Monoclinic Pd5Zn5Pb2 from first principles

This crystal was derived from Pd5Zn5Sn2 (C2; itself made from Au5Sn by substitution) by replacing Sn by Pb.

The geometry is from PBEsol (VASP, 500 eV cutoff) under symmetry constraints. Values from the machine-learned potential MACE-MPA-0 follow a separate relaxation.

Computing times, on virtual CPUs of a shared server
Method | k-points | One run
PBEsol (VASP) | 8×8×4 | 2.8 min on 6 CPUs
SCAN (VASP) | 8×8×4 | 3.9 min on 16 CPUs
MACE-MPA-0 | n/a | under 1 s on 1 CPU
One run is the wall time to compute the 12-atom cell from scratch, at fixed geometry with those k-points, plus any analysis of its bands, orbitals and charges, which differs between methods.

A machine-learned potential finds that this structure, once disturbed, distorts and gains at least 27 meV per atom. The density of states is a broadened average over interpolated bands, and can be 20% or more from the value at the Fermi level itself.

Property | Method and value
Formation energy (eV/atom) | PBEsol gives −0.222, MACE-MPA-0 gives −0.232
Volume per atom (Å³) | PBEsol gives 16.10, MACE-MPA-0 gives 17.30
Density of states within 0.4 eV of E_F (states/eV per atom) | PBEsol gives 0.36

It has no band gap in PBEsol.

At 0 K, MACE-MPA-0 finds it unstable, with imaginary vibration at the zone centre (down to 36i cm⁻¹).

data_Pd5Zn5Pb2
_symmetry_space_group_name_H-M 'C2'
_symmetry_Int_Tables_number 5
_cell_length_a 8.917
_cell_length_b 5.236
_cell_length_c 8.786
_cell_angle_alpha 90
_cell_angle_beta 109.59
_cell_angle_gamma 90
loop_
_atom_site_label
_atom_site_fract_x
_atom_site_fract_y
_atom_site_fract_z
Zn1 0.254 0.2566 0.0871
Zn2 0.2373 0.2484 0.4104
Zn3 0 0.0228 0.5
Pd1 0 0.5696 0
Pd2 0.004 0.0943 0.838
Pd3 0.0007 0.5942 0.3409
Pb1 0.248 0.7603 0.2501